Crystal record: Ba3WO6 (C2/m)

The starting structure is a calculated one from the Alexandria database (agm002174512).

HSE06: hybrid DFT (our DFT code), gave the structure
r2SCAN: meta-GGA DFT (our DFT code), relaxed for itself
PET-MAD-S 1.6: machine-learned potential, relaxed for itself
MS-PBEl: meta-GGA DFT (VASP), at the HSE06 geometry

Computing times, on virtual CPUs of a shared AMD EPYC server
Method | k-points | One run
HSE06 (our DFT code) | 5×5×5 | 1.8 min on 2 CPUs
HSE06 (VASP) | 3×3×3 | not given
r2SCAN (our DFT code) | 5×5×5 | 57 s on 1 CPU
r2SCAN (our DFT code, second run) | 5×5×5 | 37 s on 1 CPU
MS-PBEl (VASP) | 5×5×5 | not given
HSE12 (our DFT code) | 3×3×3 | 56 s on 1 CPU
PET-MAD-S 1.6 | n/a | under 1 s on 1 CPU
One run is the wall time to compute the 10-atom cell from scratch, at fixed geometry with those k-points, plus any analysis of its bands, orbitals and charges, which differs between methods. Semilocal runs correct the energies, forces and stresses of HSE06 (VASP) and HSE12 (our DFT code) for a coarse k-mesh, and a single run's time leaves them out.

Spin-orbit coupling is left out of the properties listed below, though the crystal holds W. MS-PBEl is a meta-GGA “made simple”, meant for molecules on metals. MS-PBEl typically makes a semiconductor's gap 0.7 eV too narrow.

The crystal is monoclinic (C2/m). Its primitive cell in extended XYZ format, in Å:
10
Lattice="5.2594 -3.0564 -0.0017 5.2594 3.0564 -0.0017 -3.4645 0 5.2455" pbc="T T T"
O 2.427 0 1.041
O 4.628 0 4.201
O 4.657 -1.355 1.846
O 2.398 1.355 3.396
O 2.398 -1.355 3.396
O 4.657 1.355 1.846
Ba 0 0 0
Ba 0.044 0 3.811
Ba 7.01 0 1.431
W 3.527 0 2.621

W has 6 O at 1.93 Å.

Band gap (eV): HSE06 gives 4.06, r2SCAN gives 3.05, MS-PBEl gives 2.95
Formation energy (eV/atom): HSE06 gives −2.704, r2SCAN gives −2.911
Volume per atom (Å³): HSE06 gives 16.86, r2SCAN gives 16.95, PET-MAD-S 1.6 gives 16.93
Bulk modulus (GPa): PET-MAD-S 1.6 gives 100
Harmonic-mean electron mass (m_e): r2SCAN gives 0.762
Harmonic-mean hole mass (m_e): r2SCAN gives 1.88
Shear modulus (GPa): PET-MAD-S 1.6 gives 22

In HSE06 the gap is indirect.

At 0 K, PBEsol in our DFT code finds no imaginary vibration at the zone centre, though PET-MAD-S 1.6 finds it unstable, with imaginary vibration in a supercell of 80 atoms (down to 40i cm⁻¹).